Relaxed structures: LaRh2CoGa4

Films of LaRh2CoGa4 with (11-20) faces were cut to different thicknesses. Each has the bulk's composition, and bare surfaces. Indices refer to the conventional cell of the ordered crystal (R-3m). The in-plane lattice was held at the bulk's, and all atoms relaxed.

The (11-20) surface of LaRh2CoGa4 (R-3m), 4.2 Å film, relaxed in r2SCAN:
16
Lattice="9.2289 0.0265 0 -1.9083 6.9741 0 0 0 15.0801" pbc="T T F"
Ga 2.53 0.942 5.898
Ga 4.791 6.058 5.898
Co 4.614 0.013 6.482
Ga 4.866 2.364 6.543
Ga 2.454 4.637 6.543
La -0.954 3.487 6.97
Rh 1.483 2.547 7.409
Rh 5.837 4.454 7.409
Rh 6.791 0.967 7.671
Rh 0.529 6.034 7.671
La 0 0 8.11
Ga 3.408 1.15 8.537
Ga 3.912 5.851 8.537
Co 3.66 3.5 8.598
Ga 5.745 2.571 9.182
Ga 1.576 4.429 9.182

The (11-20) surface of LaRh2CoGa4 (R-3m), 4.2 Å film, relaxed in PBEsol:
16
Lattice="9.1005 0 0 -1.9017 6.95 0 0 0 15.0801" pbc="T T F"
Ga 2.468 0.905 5.889
Ga 4.731 6.045 5.889
Co 4.55 0 6.488
Ga 4.76 2.365 6.529
Ga 2.438 4.585 6.529
La -0.951 3.475 6.986
Rh 1.448 2.507 7.425
Rh 5.75 4.443 7.425
Rh 6.701 0.968 7.655
Rh 0.497 5.982 7.655
La 0 0 8.094
Ga 3.389 1.11 8.551
Co 3.599 3.475 8.592
Ga 3.81 5.84 8.551
Ga 5.682 2.57 9.191
Ga 1.517 4.38 9.191

The (11-20) surface of LaRh2CoGa4 (R-3m), 6.2 Å film, relaxed in r2SCAN:
24
Lattice="9.2289 0.0265 0 -1.9083 6.9741 0 0 0 17.1601" pbc="T T F"
Ga 6.936 0.461 6.354
Ga 0.384 6.54 6.354
Ga 4.929 2.485 6.477
La -0.954 3.487 6.535
Ga 2.391 4.515 6.477
Rh 2.498 2.012 6.612
Rh 4.823 4.989 6.612
Co 4.614 0.013 6.673
La 0 0 8.58
Ga 3.583 1.007 8.58
Rh 6.212 1.538 8.58
Ga 1.247 2.902 8.58
Co 3.66 3.5 8.58
Ga 6.074 4.098 8.58
Rh 1.108 5.462 8.58
Ga 3.738 5.993 8.58
Co 4.614 0.013 10.487
Rh 2.498 2.012 10.548
Rh 4.823 4.989 10.548
La -0.954 3.487 10.625
Ga 4.929 2.485 10.683
Ga 2.391 4.515 10.683
Ga 6.936 0.461 10.806
Ga 0.384 6.54 10.806

The (11-20) surface of LaRh2CoGa4 (R-3m), 6.2 Å film, relaxed in PBEsol:
24
Lattice="9.1005 0 0 -1.9017 6.95 0 0 0 17.1601" pbc="T T F"
Ga 6.874 0.445 6.343
Ga 0.324 6.505 6.343
Ga 4.867 2.464 6.479
La -0.951 3.475 6.544
Ga 2.332 4.486 6.479
Rh 2.438 1.988 6.618
Rh 4.761 4.962 6.618
Co 4.55 0 6.676
La 0 0 8.58
Ga 3.519 0.987 8.58
Rh 6.155 1.521 8.58
Ga 1.198 2.88 8.58
Co 3.599 3.475 8.58
Ga 6.001 4.07 8.58
Rh 1.044 5.429 8.58
Ga 3.68 5.963 8.58
Co 4.55 0 10.484
Rh 2.438 1.988 10.542
Rh 4.761 4.962 10.542
La -0.951 3.475 10.616
Ga 4.867 2.464 10.681
Ga 2.332 4.486 10.681
Ga 6.874 0.445 10.817
Ga 0.324 6.505 10.817

The (11-20) surface of LaRh2CoGa4 (R-3m), 8.3 Å film, relaxed in r2SCAN:
32
Lattice="9.2289 0.0265 0 -1.9083 6.9741 0 0 0 19.2402" pbc="T T F"
Ga 6.887 0.516 6.361
Ga 4.894 2.482 6.447
La -0.954 3.487 6.439
Ga 2.426 4.518 6.447
Ga 0.433 6.485 6.361
Rh 2.481 1.985 6.609
Rh 4.839 5.016 6.609
Co 4.614 0.013 6.711
La 0 0 8.461
Ga 1.216 2.91 8.531
Ga 6.104 4.091 8.531
Ga 3.492 0.982 8.639
Rh 6.038 1.571 8.629
Co 3.66 3.5 8.599
Rh 1.283 5.429 8.629
Ga 3.829 6.019 8.639
Co 4.614 0.013 10.641
Rh 2.237 1.942 10.611
Ga 4.783 2.532 10.601
Ga 2.538 4.469 10.601
Rh 5.084 5.058 10.611
Ga 7.059 0.604 10.709
Ga 0.262 6.397 10.709
La -0.954 3.487 10.779
Co 3.66 3.5 12.529
Rh 5.794 1.529 12.631
Rh 1.527 5.472 12.631
La 0 0 12.801
Ga 3.38 1.031 12.793
Ga 3.94 5.97 12.793
Ga 1.388 2.998 12.879
Ga 5.933 4.003 12.879

The (11-20) surface of LaRh2CoGa4 (R-3m), 8.3 Å film, relaxed in PBEsol:
32
Lattice="9.1005 0 0 -1.9017 6.95 0 0 0 19.2402" pbc="T T F"
Ga 6.819 0.495 6.336
Ga 0.38 6.455 6.336
Ga 4.815 2.467 6.445
Ga 2.384 4.483 6.445
La -0.951 3.475 6.481
Rh 2.403 1.962 6.634
Rh 4.795 4.988 6.634
Co 4.55 0 6.725
La 0 0 8.434
Rh 5.968 1.557 8.599
Ga 1.16 2.881 8.57
Co 3.599 3.475 8.604
Ga 6.039 4.069 8.57
Rh 1.231 5.393 8.599
Ga 3.422 0.966 8.652
Ga 3.776 5.984 8.652
Co 4.55 0 10.636
Rh 2.182 1.918 10.642
Ga 4.727 2.509 10.588
Ga 2.472 4.441 10.588
Rh 5.017 5.032 10.642
Ga 6.99 0.594 10.671
Ga 0.209 6.356 10.671
La -0.951 3.475 10.806
Co 3.599 3.475 12.515
Rh 5.746 1.513 12.606
Rh 1.452 5.437 12.606
La 0 0 12.759
Ga 3.335 1.008 12.795
Ga 3.864 5.942 12.795
Ga 1.331 2.98 12.904
Ga 5.868 3.97 12.904

The (11-20) surface of LaRh2CoGa4 (R-3m), 10.4 Å film, relaxed in r2SCAN:
40
Lattice="9.2289 0.0265 0 -1.9083 6.9741 0 0 0 21.3202" pbc="T T F"
Ga 6.876 0.529 6.328
Ga 0.445 6.471 6.328
Ga 4.904 2.495 6.455
La -0.954 3.487 6.478
Ga 2.416 4.506 6.455
Rh 2.502 1.974 6.603
Rh 4.819 5.027 6.603
Co 4.614 0.013 6.721
La 0 0 8.373
Ga 1.253 2.877 8.541
Ga 6.067 4.124 8.541
Ga 3.51 0.982 8.635
Rh 6.038 1.59 8.632
Co 3.66 3.5 8.616
Rh 1.283 5.41 8.632
Ga 3.811 6.019 8.635
Co 4.614 0.013 10.66
Ga 7.09 0.578 10.66
Rh 2.35 1.945 10.66
Ga 4.846 2.54 10.66
La -0.954 3.487 10.66
Ga 2.474 4.46 10.66
Rh 4.97 5.056 10.66
Ga 0.231 6.423 10.66
Ga 3.51 0.982 12.686
Rh 6.038 1.59 12.688
Co 3.66 3.5 12.705
Rh 1.283 5.41 12.688
Ga 3.811 6.019 12.686
Ga 1.253 2.877 12.779
Ga 6.067 4.124 12.779
La 0 0 12.947
Co 4.614 0.013 14.599
Rh 2.502 1.974 14.717
Rh 4.819 5.027 14.717
La -0.954 3.487 14.843
Ga 4.904 2.495 14.865
Ga 2.416 4.506 14.865
Ga 6.876 0.529 14.992
Ga 0.445 6.471 14.992

The (11-20) surface of LaRh2CoGa4 (R-3m), 10.4 Å film, relaxed in PBEsol:
40
Lattice="9.1005 0 0 -1.9017 6.95 0 0 0 21.3202" pbc="T T F"
Ga 6.812 0.511 6.315
Ga 0.387 6.439 6.315
Ga 4.834 2.479 6.46
La -0.951 3.475 6.509
Ga 2.365 4.471 6.46
Rh 2.433 1.948 6.622
Rh 4.766 5.002 6.622
Co 4.55 0 6.728
La 0 0 8.372
Ga 3.451 0.963 8.641
Rh 5.977 1.57 8.623
Ga 1.203 2.854 8.562
Co 3.599 3.475 8.628
Ga 5.996 4.096 8.562
Rh 1.221 5.38 8.623
Ga 3.748 5.987 8.641
Co 4.55 0 10.66
Ga 7.031 0.57 10.66
Rh 2.299 1.922 10.66
Ga 4.794 2.513 10.66
La -0.951 3.475 10.66
Ga 2.405 4.437 10.66
Rh 4.899 5.028 10.66
Ga 0.168 6.38 10.66
Ga 3.451 0.963 12.679
Rh 5.977 1.57 12.698
Co 3.599 3.475 12.692
Rh 1.221 5.38 12.698
Ga 3.748 5.987 12.679
Ga 1.203 2.854 12.758
Ga 5.996 4.096 12.758
La 0 0 12.948
Co 4.55 0 14.592
Rh 2.433 1.948 14.698
Rh 4.766 5.002 14.698
La -0.951 3.475 14.811
Ga 4.834 2.479 14.86
Ga 2.365 4.471 14.86
Ga 6.812 0.511 15.005
Ga 0.387 6.439 15.005
